Relaxed structures: In2YAl3N6

Biaxial strain was applied to In2YAl3N6 in the (001) plane. Positive strain is tensile. Indices refer to the conventional cell of the ordered crystal (Cm). The atoms and the rest of the lattice relaxed, so that the only stress is the imposed one.

In2YAl3N6 (Cm), -1% biaxial strain in the (001) plane, relaxed in PBEsol (VASP):
{"group": "Cm", "cell": {"a": 12.22, "b": 3.31, "c": 7.902, "beta": 103.58}, "sites": [["Al", "2a", 0.0552, 0.5, 0.1164], ["Al", "2a", 0.1099, 0.5, 0.7315], ["Al", "2a", 0.4483, 0.5, 0.3825], ["In", "2a", 0.2133, 0, 0.445], ["In", "2a", 0.2756, 0, 0.0602], ["N", "2a", 0.0076, 0.5, 0.8746], ["N", "2a", 0.0783, 0, 0.5886], ["N", "2a", 0.1326, 0, 0.1772], ["N", "2a", 0.2528, 0.5, 0.8832], ["N", "2a", 0.3239, 0.5, 0.4839], ["N", "2a", 0.4418, 0, 0.2493], ["Y", "2a", 0.4006, 0.5, 0.7676]]}

In2YAl3N6 (Cm), -0.5% biaxial strain in the (001) plane, relaxed in PBEsol (VASP):
{"group": "Cm", "cell": {"a": 12.282, "b": 3.327, "c": 7.871, "beta": 103.73}, "sites": [["Al", "2a", 0.0554, 0.5, 0.1167], ["Al", "2a", 0.1096, 0.5, 0.7311], ["Al", "2a", 0.4485, 0.5, 0.3822], ["In", "2a", 0.214, 0, 0.4461], ["In", "2a", 0.2752, 0, 0.0603], ["N", "2a", 0.0073, 0.5, 0.8738], ["N", "2a", 0.0787, 0, 0.5884], ["N", "2a", 0.1323, 0, 0.1771], ["N", "2a", 0.2525, 0.5, 0.8831], ["N", "2a", 0.3242, 0.5, 0.4834], ["N", "2a", 0.4418, 0, 0.2491], ["Y", "2a", 0.4006, 0.5, 0.7687]]}

In2YAl3N6 (Cm), +0.5% biaxial strain in the (001) plane, relaxed in PBEsol (VASP):
{"group": "Cm", "cell": {"a": 12.406, "b": 3.36, "c": 7.807, "beta": 104.02}, "sites": [["Al", "2a", 0.0556, 0.5, 0.1174], ["Al", "2a", 0.109, 0.5, 0.7304], ["Al", "2a", 0.4489, 0.5, 0.3817], ["In", "2a", 0.2154, 0, 0.4481], ["In", "2a", 0.2743, 0, 0.0603], ["N", "2a", 0.0068, 0.5, 0.8721], ["N", "2a", 0.0794, 0, 0.588], ["N", "2a", 0.1317, 0, 0.1769], ["N", "2a", 0.2519, 0.5, 0.8829], ["N", "2a", 0.3246, 0.5, 0.4825], ["N", "2a", 0.4418, 0, 0.2486], ["Y", "2a", 0.4006, 0.5, 0.7711]]}

In2YAl3N6 (Cm), +1% biaxial strain in the (001) plane, relaxed in PBEsol (VASP):
{"group": "Cm", "cell": {"a": 12.467, "b": 3.377, "c": 7.775, "beta": 104.17}, "sites": [["Al", "2a", 0.0558, 0.5, 0.1177], ["Al", "2a", 0.1087, 0.5, 0.7301], ["Al", "2a", 0.4491, 0.5, 0.3815], ["In", "2a", 0.2161, 0, 0.4491], ["In", "2a", 0.2738, 0, 0.0603], ["N", "2a", 0.0065, 0.5, 0.8713], ["N", "2a", 0.0798, 0, 0.5878], ["N", "2a", 0.1315, 0, 0.1767], ["N", "2a", 0.2516, 0.5, 0.8827], ["N", "2a", 0.3248, 0.5, 0.4821], ["N", "2a", 0.4419, 0, 0.2484], ["Y", "2a", 0.4007, 0.5, 0.7723]]}

In2YAl3N6 (Cm), +1% biaxial strain in the (001) plane, other dimensions held, relaxed in PBEsol (VASP):
{"group": "Cm", "cell": {"a": 12.467, "b": 3.377, "c": 7.844, "beta": 104.01}, "sites": [["Al", "2a", 0.0555, 0.5, 0.1172], ["Al", "2a", 0.109, 0.5, 0.7306], ["Al", "2a", 0.4488, 0.5, 0.3821], ["In", "2a", 0.2157, 0, 0.4474], ["In", "2a", 0.274, 0, 0.0599], ["N", "2a", 0.0067, 0.5, 0.872], ["N", "2a", 0.0796, 0, 0.5879], ["N", "2a", 0.1317, 0, 0.1767], ["N", "2a", 0.2518, 0.5, 0.8829], ["N", "2a", 0.3248, 0.5, 0.4833], ["N", "2a", 0.4418, 0, 0.2485], ["Y", "2a", 0.4007, 0.5, 0.7715]]}
